Computed properties of InGaAl6 (Immm)

InGaAl6 was built from GaAl3 (Cmmm; itself made from Al by substitution) by replacing 50% of the Ga by In in an ordered pattern.

Structure relaxed by PBEsol in the program VASP. Relaxed separately: the machine-learned potential PET-OMat-S.

Computing times, on virtual CPUs of a shared server
Method | k-points | One run
PBEsol (VASP) | 8×8×8 | 3.3 min on 1 CPU
PET-OMat-S | n/a | under 1 s on 1 CPU
One run is the wall time to compute the 8-atom cell from scratch, at fixed geometry with those k-points, plus any analysis of its bands, orbitals and charges, which differs between methods.

The density of states is a broadened average over interpolated bands, and can be 20% or more from the value at the Fermi level itself. The k-mesh alone can make changes of about 3% in the density of states, so its trend here is hardly resolved.

data_InGaAl6
_symmetry_space_group_name_H-M 'Immm'
_symmetry_Int_Tables_number 71
_cell_length_a 5.793
_cell_length_b 5.801
_cell_length_c 8.351
_cell_angle_alpha 90
_cell_angle_beta 90
_cell_angle_gamma 90
loop_
_atom_site_label
_atom_site_fract_x
_atom_site_fract_y
_atom_site_fract_z
Al1 0.5 0 0
Al2 0 0 0.5
Al3 0.25 0.25 0.25
In1 0 0 0
Ga1 0 0.5 0

Property | Method and value
Formation energy (eV/atom) | PBEsol gives 0.076, PET-OMat-S gives 0.093
Volume per atom (Å³) | PBEsol gives 17.54, PET-OMat-S gives 18.19
Bulk modulus (GPa) | PET-OMat-S gives 60
Density of states within 0.4 eV of E_F (states/eV per atom) | PBEsol gives 0.40

It has no band gap in PBEsol, and the states at the Fermi level are mainly Al p and Al s.

At 0 K, PET-OMat-S finds no imaginary vibration in a supercell of 64 atoms. In PBEsol it is unstable against its elements.